Relaxed structures: Nb2WMoSe8

One point defect at a time was put into Nb2WMoSe8: Se vacancy (next to 2 Mo and 1 Nb); Nb vacancy (site 2 of 2). The perfect cell has 24 atoms. Its lattice was held, and the atoms relaxed.

Nb2WMoSe8 (Pmm2), relaxed in PBE+D3(BJ) (VASP):
{"group": "Pmm2", "cell": {"a": 3.352, "b": 12.554, "c": 5.806}, "sites": [["Mo", "1a", 0, 0, 0.8363], ["Nb", "1b", 0, 0.5, 0.1764], ["Nb", "1c", 0.5, 0, 0.3291], ["Se", "2g", 0, 0.1349, 0.1626], ["Se", "2g", 0, 0.369, 0.8305], ["Se", "2h", 0.5, 0.1317, 0.6704], ["Se", "2h", 0.5, 0.3632, 0.3367], ["W", "1d", 0.5, 0.5, 0.6576]]}

A neutral Se vacancy (next to 2 Mo and 1 Nb) in Nb2WMoSe8 (Pmm2), 24-atom cell, relaxed in PBE+D3(BJ) (VASP):
23
Lattice="-6.7043 0 0 3.3522 0 5.806 0 12.5538 0" pbc="T T T"
Mo -5.115 0.011 1.029
Mo -1.59 0.011 1.029
Se -5.025 4.631 0.972
Se -1.679 4.631 0.972
Se -5.025 7.92 0.967
Se -1.679 7.92 0.967
Se -3.352 1.642 1.921
Se 0 10.827 1.935
Se -3.352 10.923 1.888
W -3.352 6.281 1.976
W 0 6.28 1.963
Nb 0 0.032 3.768
Se -3.352 4.548 3.832
Se 0 4.563 3.83
Se -3.352 7.998 3.839
Se 0 7.981 3.839
Nb -3.352 12.541 3.889
Nb -1.685 6.275 4.769
Nb 1.685 6.275 4.769
Se -1.692 1.665 4.905
Se 1.692 1.665 4.905
Se -1.635 10.908 4.896
Se 1.635 10.908 4.896

A neutral Nb vacancy (site 2 of 2) in Nb2WMoSe8 (Pmm2), 24-atom cell, relaxed in r2SCAN+D3(BJ) (VASP) (doubtful: the cells may differ in a second way, such as a distortion that only some of them made, so their differences needn't come from the stated change):
{"group": "Amm2", "cell": {"a": 12.853, "b": 6.768, "c": 11.715}, "sites": [["Mo", "4d", 0, 0.2398, 0.9208], ["Nb", "2a", 0, 0, 0.1608], ["Nb", "4e", 0.5, 0.2421, 0.0869], ["Se", "4c", 0.1252, 0, 0.3385], ["Se", "4c", 0.1263, 0, 0.8377], ["Se", "4c", 0.3657, 0, 0.168], ["Se", "4c", 0.3714, 0, 0.6682], ["Se", "8f", 0.1302, 0.2453, 0.0801], ["Se", "8f", 0.3734, 0.2479, 0.4139], ["W", "2b", 0.5, 0, 0.3262], ["W", "2b", 0.5, 0, 0.8324]]}

A neutral Nb vacancy (site 2 of 2) in Nb2WMoSe8 (Pmm2), 24-atom cell, relaxed in PBE+D3(BJ) (VASP):
{"group": "Amm2", "cell": {"a": 12.554, "b": 6.704, "c": 11.612}, "sites": [["Mo", "4d", 0, 0.2444, 0.9195], ["Nb", "2a", 0, 0, 0.1618], ["Nb", "4e", 0.5, 0.2477, 0.0862], ["Se", "4c", 0.13, 0, 0.8369], ["Se", "4c", 0.1308, 0, 0.3371], ["Se", "4c", 0.3631, 0, 0.1682], ["Se", "4c", 0.3651, 0, 0.6681], ["Se", "8f", 0.1334, 0.2496, 0.5812], ["Se", "8f", 0.3683, 0.2494, 0.4143], ["W", "2b", 0.5, 0, 0.329], ["W", "2b", 0.5, 0, 0.8308]]}
